Relaxed structures: MnFe3Co

Films of MnFe3Co with (110) faces were cut to different thicknesses. Each has the bulk's composition, and bare surfaces. Indices refer to the conventional cell of the ordered crystal (Imm2). The in-plane lattice was held at the bulk's, and all atoms relaxed.

The (110) surface of MnFe3Co (Imm2), 4.0 Å film, spin-polarized, relaxed in PBEsol (doubtful):
10
Lattice="6.4078 -0.0001 0 -1.4018 4 0 0 0 14.9835" pbc="T T F"
Mn 5.005 0.355 6.398
Fe 0.883 1.11 6.464
Fe 1.324 3.504 6.455
Fe 3.151 1.967 6.616
Co -0.948 2.766 6.602
Fe 3.65 0.543 8.368
Co -0.455 1.359 8.381
Fe 1.78 2.202 8.528
Fe -0.058 3.796 8.52
Mn 4.092 2.959 8.585

The (110) surface of MnFe3Co (Imm2), 6.0 Å film, spin-polarized, relaxed in PBEsol (doubtful):
15
Lattice="6.4078 -0.0001 0 -1.4018 4 0 0 0 16.967" pbc="T T F"
Mn 5 0.326 6.516
Fe 0.873 1.12 6.473
Fe 3.169 1.926 6.528
Co -0.939 2.739 6.545
Fe 1.328 3.498 6.461
Fe 3.659 0.618 8.484
Co -0.484 1.412 8.484
Fe 1.798 2.211 8.484
Mn 4.056 3.003 8.484
Fe -0.052 3.809 8.484
Co -0.011 0.09 10.422
Fe 2.691 3.289 10.439
Fe 2.234 0.912 10.506
Mn 4.524 1.683 10.451
Fe 0.394 2.487 10.495

The (110) surface of MnFe3Co (Imm2), 7.9 Å film, spin-polarized, relaxed in PBEsol (doubtful):
20
Lattice="6.4078 -0.0001 0 -1.4018 4 0 0 0 18.9506" pbc="T T F"
Mn 5.012 0.329 6.541
Fe 0.885 1.115 6.529
Fe 3.18 1.938 6.532
Co -0.939 2.734 6.533
Fe 1.34 3.502 6.508
Mn 4.04 3.012 8.418
Fe 3.627 0.61 8.492
Co 5.901 1.413 8.47
Fe 1.799 2.199 8.503
Fe -0.046 3.809 8.499
Fe 2.245 0.926 10.448
Co 6.361 0.1 10.48
Mn 4.504 1.69 10.532
Fe 0.407 2.516 10.452
Fe 2.681 3.308 10.459
Mn 4.99 0.392 12.409
Fe 0.854 1.202 12.421
Fe 3.161 1.992 12.419
Co -0.962 2.799 12.417
Fe 1.298 3.621 12.442
